Relaxed structures: Zn8S5Se2Te

Biaxial strain was applied to Zn8S5Se2Te in the (0001) plane. Positive strain is tensile. Indices refer to the conventional cell of the ordered crystal (P3m1). The atoms and the rest of the lattice relaxed, so that the only stress is the imposed one.

Zn8S5Se2Te (P3m1), relaxed in r2SCAN (VASP):
{"group": "P3m1", "cell": {"a": 3.922, "c": 25.672}, "sites": [["S", "1a", 0, 0, 0.9784], ["S", "1b", "1/3", "2/3", 0.0972], ["S", "1b", "1/3", "2/3", 0.584], ["S", "1c", "2/3", "1/3", 0.2162], ["S", "1c", "2/3", "1/3", 0.4647], ["Se", "1a", 0, 0, 0.3398], ["Se", "1c", "2/3", "1/3", 0.8537], ["Te", "1a", 0, 0, 0.7149], ["Zn", "1a", 0, 0, 0.2441], ["Zn", "1a", 0, 0, 0.6124], ["Zn", "1a", 0, 0, 0.8878], ["Zn", "1b", "1/3", "2/3", 0.0062], ["Zn", "1b", "1/3", "2/3", 0.4929], ["Zn", "1c", "2/3", "1/3", 0.1252], ["Zn", "1c", "2/3", "1/3", 0.3739], ["Zn", "1c", "2/3", "1/3", 0.7592]]}

Zn8S5Se2Te (P3m1), relaxed in PBEsol (GPAW):
{"group": "P3m1", "cell": {"a": 3.895, "c": 25.513}, "sites": [["S", "1a", 0, 0, 0.9783], ["S", "1b", "1/3", "2/3", 0.0973], ["S", "1b", "1/3", "2/3", 0.5841], ["S", "1c", "2/3", "1/3", 0.2164], ["S", "1c", "2/3", "1/3", 0.465], ["Se", "1a", 0, 0, 0.34], ["Se", "1c", "2/3", "1/3", 0.8534], ["Te", "1a", 0, 0, 0.7144], ["Zn", "1a", 0, 0, 0.2443], ["Zn", "1a", 0, 0, 0.6121], ["Zn", "1a", 0, 0, 0.8876], ["Zn", "1b", "1/3", "2/3", 0.0062], ["Zn", "1b", "1/3", "2/3", 0.4929], ["Zn", "1c", "2/3", "1/3", 0.1253], ["Zn", "1c", "2/3", "1/3", 0.3743], ["Zn", "1c", "2/3", "1/3", 0.7589]]}

Zn8S5Se2Te (P3m1), -1.5% biaxial strain in the (0001) plane, relaxed in r2SCAN (VASP):
{"group": "P3m1", "cell": {"a": 3.863, "c": 25.904}, "sites": [["S", "1a", 0, 0, 0.9778], ["S", "1b", "1/3", "2/3", 0.0969], ["S", "1b", "1/3", "2/3", 0.5834], ["S", "1c", "2/3", "1/3", 0.2159], ["S", "1c", "2/3", "1/3", 0.4643], ["Se", "1a", 0, 0, 0.3395], ["Se", "1c", "2/3", "1/3", 0.853], ["Te", "1a", 0, 0, 0.714], ["Zn", "1a", 0, 0, 0.2448], ["Zn", "1a", 0, 0, 0.6126], ["Zn", "1a", 0, 0, 0.8881], ["Zn", "1b", "1/3", "2/3", 0.0068], ["Zn", "1b", "1/3", "2/3", 0.4933], ["Zn", "1c", "2/3", "1/3", 0.1258], ["Zn", "1c", "2/3", "1/3", 0.3747], ["Zn", "1c", "2/3", "1/3", 0.7596]]}

Zn8S5Se2Te (P3m1), -1.5% biaxial strain in the (0001) plane, relaxed in PBEsol (GPAW):
{"group": "P3m1", "cell": {"a": 3.837, "c": 25.759}, "sites": [["S", "1a", 0, 0, 0.9778], ["S", "1b", "1/3", "2/3", 0.0968], ["S", "1b", "1/3", "2/3", 0.5836], ["S", "1c", "2/3", "1/3", 0.2159], ["S", "1c", "2/3", "1/3", 0.4645], ["Se", "1a", 0, 0, 0.3394], ["Se", "1c", "2/3", "1/3", 0.8528], ["Te", "1a", 0, 0, 0.7137], ["Zn", "1a", 0, 0, 0.2448], ["Zn", "1a", 0, 0, 0.6126], ["Zn", "1a", 0, 0, 0.8882], ["Zn", "1b", "1/3", "2/3", 0.0067], ["Zn", "1b", "1/3", "2/3", 0.4934], ["Zn", "1c", "2/3", "1/3", 0.1258], ["Zn", "1c", "2/3", "1/3", 0.3749], ["Zn", "1c", "2/3", "1/3", 0.7595]]}

Zn8S5Se2Te (P3m1), -0.75% biaxial strain in the (0001) plane, relaxed in r2SCAN (VASP):
{"group": "P3m1", "cell": {"a": 3.893, "c": 25.788}, "sites": [["S", "1a", 0, 0, 0.9779], ["S", "1b", "1/3", "2/3", 0.097], ["S", "1b", "1/3", "2/3", 0.5837], ["S", "1c", "2/3", "1/3", 0.2161], ["S", "1c", "2/3", "1/3", 0.4646], ["Se", "1a", 0, 0, 0.3398], ["Se", "1c", "2/3", "1/3", 0.8532], ["Te", "1a", 0, 0, 0.7143], ["Zn", "1a", 0, 0, 0.2447], ["Zn", "1a", 0, 0, 0.6124], ["Zn", "1a", 0, 0, 0.8877], ["Zn", "1b", "1/3", "2/3", 0.0064], ["Zn", "1b", "1/3", "2/3", 0.4931], ["Zn", "1c", "2/3", "1/3", 0.1255], ["Zn", "1c", "2/3", "1/3", 0.3745], ["Zn", "1c", "2/3", "1/3", 0.7593]]}

Zn8S5Se2Te (P3m1), -0.75% biaxial strain in the (0001) plane, relaxed in PBEsol (GPAW):
{"group": "P3m1", "cell": {"a": 3.866, "c": 25.636}, "sites": [["S", "1a", 0, 0, 0.9781], ["S", "1b", "1/3", "2/3", 0.0971], ["S", "1b", "1/3", "2/3", 0.5838], ["S", "1c", "2/3", "1/3", 0.2161], ["S", "1c", "2/3", "1/3", 0.4647], ["Se", "1a", 0, 0, 0.3397], ["Se", "1c", "2/3", "1/3", 0.8531], ["Te", "1a", 0, 0, 0.7141], ["Zn", "1a", 0, 0, 0.2445], ["Zn", "1a", 0, 0, 0.6124], ["Zn", "1a", 0, 0, 0.8879], ["Zn", "1b", "1/3", "2/3", 0.0065], ["Zn", "1b", "1/3", "2/3", 0.4931], ["Zn", "1c", "2/3", "1/3", 0.1255], ["Zn", "1c", "2/3", "1/3", 0.3746], ["Zn", "1c", "2/3", "1/3", 0.7592]]}

Zn8S5Se2Te (P3m1), +0.75% biaxial strain in the (0001) plane, relaxed in r2SCAN (VASP):
{"group": "P3m1", "cell": {"a": 3.952, "c": 25.558}, "sites": [["S", "1a", 0, 0, 0.9786], ["S", "1b", "1/3", "2/3", 0.0975], ["S", "1b", "1/3", "2/3", 0.5842], ["S", "1c", "2/3", "1/3", 0.2165], ["S", "1c", "2/3", "1/3", 0.4649], ["Se", "1a", 0, 0, 0.3401], ["Se", "1c", "2/3", "1/3", 0.854], ["Te", "1a", 0, 0, 0.715], ["Zn", "1a", 0, 0, 0.2438], ["Zn", "1a", 0, 0, 0.6119], ["Zn", "1a", 0, 0, 0.8875], ["Zn", "1b", "1/3", "2/3", 0.006], ["Zn", "1b", "1/3", "2/3", 0.4927], ["Zn", "1c", "2/3", "1/3", 0.1251], ["Zn", "1c", "2/3", "1/3", 0.3736], ["Zn", "1c", "2/3", "1/3", 0.7587]]}

Zn8S5Se2Te (P3m1), +0.75% biaxial strain in the (0001) plane, relaxed in PBEsol (GPAW):
{"group": "P3m1", "cell": {"a": 3.925, "c": 25.394}, "sites": [["S", "1a", 0, 0, 0.9785], ["S", "1b", "1/3", "2/3", 0.0976], ["S", "1b", "1/3", "2/3", 0.5843], ["S", "1c", "2/3", "1/3", 0.2166], ["S", "1c", "2/3", "1/3", 0.4652], ["Se", "1a", 0, 0, 0.3403], ["Se", "1c", "2/3", "1/3", 0.8537], ["Te", "1a", 0, 0, 0.7147], ["Zn", "1a", 0, 0, 0.244], ["Zn", "1a", 0, 0, 0.6119], ["Zn", "1a", 0, 0, 0.8873], ["Zn", "1b", "1/3", "2/3", 0.006], ["Zn", "1b", "1/3", "2/3", 0.4927], ["Zn", "1c", "2/3", "1/3", 0.125], ["Zn", "1c", "2/3", "1/3", 0.374], ["Zn", "1c", "2/3", "1/3", 0.7586]]}

Zn8S5Se2Te (P3m1), +1.5% biaxial strain in the (0001) plane, relaxed in r2SCAN (VASP):
{"group": "P3m1", "cell": {"a": 3.981, "c": 25.447}, "sites": [["S", "1a", 0, 0, 0.9787], ["S", "1b", "1/3", "2/3", 0.0977], ["S", "1b", "1/3", "2/3", 0.5843], ["S", "1c", "2/3", "1/3", 0.2167], ["S", "1c", "2/3", "1/3", 0.4653], ["Se", "1a", 0, 0, 0.3406], ["Se", "1c", "2/3", "1/3", 0.8541], ["Te", "1a", 0, 0, 0.7153], ["Zn", "1a", 0, 0, 0.2439], ["Zn", "1a", 0, 0, 0.6116], ["Zn", "1a", 0, 0, 0.887], ["Zn", "1b", "1/3", "2/3", 0.0058], ["Zn", "1b", "1/3", "2/3", 0.4924], ["Zn", "1c", "2/3", "1/3", 0.1248], ["Zn", "1c", "2/3", "1/3", 0.3736], ["Zn", "1c", "2/3", "1/3", 0.7584]]}

Zn8S5Se2Te (P3m1), +1.5% biaxial strain in the (0001) plane, relaxed in PBEsol (GPAW):
{"group": "P3m1", "cell": {"a": 3.954, "c": 25.277}, "sites": [["S", "1a", 0, 0, 0.9787], ["S", "1b", "1/3", "2/3", 0.0978], ["S", "1b", "1/3", "2/3", 0.5845], ["S", "1c", "2/3", "1/3", 0.2168], ["S", "1c", "2/3", "1/3", 0.4655], ["Se", "1a", 0, 0, 0.3406], ["Se", "1c", "2/3", "1/3", 0.854], ["Te", "1a", 0, 0, 0.715], ["Zn", "1a", 0, 0, 0.2438], ["Zn", "1a", 0, 0, 0.6117], ["Zn", "1a", 0, 0, 0.887], ["Zn", "1b", "1/3", "2/3", 0.0057], ["Zn", "1b", "1/3", "2/3", 0.4924], ["Zn", "1c", "2/3", "1/3", 0.1248], ["Zn", "1c", "2/3", "1/3", 0.3737], ["Zn", "1c", "2/3", "1/3", 0.7583]]}

Zn8S5Se2Te (P3m1), +1.5% biaxial strain in the (0001) plane, other dimensions held, relaxed in r2SCAN (VASP):
{"group": "P3m1", "cell": {"a": 3.981, "c": 25.671}, "sites": [["S", "1a", 0, 0, 0.9784], ["S", "1b", "1/3", "2/3", 0.0975], ["S", "1b", "1/3", "2/3", 0.5843], ["S", "1c", "2/3", "1/3", 0.2165], ["S", "1c", "2/3", "1/3", 0.465], ["Se", "1a", 0, 0, 0.3403], ["Se", "1c", "2/3", "1/3", 0.8539], ["Te", "1a", 0, 0, 0.7153], ["Zn", "1a", 0, 0, 0.244], ["Zn", "1a", 0, 0, 0.6121], ["Zn", "1a", 0, 0, 0.8872], ["Zn", "1b", "1/3", "2/3", 0.006], ["Zn", "1b", "1/3", "2/3", 0.4927], ["Zn", "1c", "2/3", "1/3", 0.1251], ["Zn", "1c", "2/3", "1/3", 0.3736], ["Zn", "1c", "2/3", "1/3", 0.7585]]}

Zn8S5Se2Te (P3m1), +1.5% biaxial strain in the (0001) plane, other dimensions held, relaxed in PBEsol (GPAW):
{"group": "P3m1", "cell": {"a": 3.954, "c": 25.513}, "sites": [["S", "1a", 0, 0, 0.9784], ["S", "1b", "1/3", "2/3", 0.0975], ["S", "1b", "1/3", "2/3", 0.5844], ["S", "1c", "2/3", "1/3", 0.2166], ["S", "1c", "2/3", "1/3", 0.4652], ["Se", "1a", 0, 0, 0.3405], ["Se", "1c", "2/3", "1/3", 0.8537], ["Te", "1a", 0, 0, 0.715], ["Zn", "1a", 0, 0, 0.2441], ["Zn", "1a", 0, 0, 0.612], ["Zn", "1a", 0, 0, 0.8871], ["Zn", "1b", "1/3", "2/3", 0.0059], ["Zn", "1b", "1/3", "2/3", 0.4927], ["Zn", "1c", "2/3", "1/3", 0.125], ["Zn", "1c", "2/3", "1/3", 0.3739], ["Zn", "1c", "2/3", "1/3", 0.7584]]}
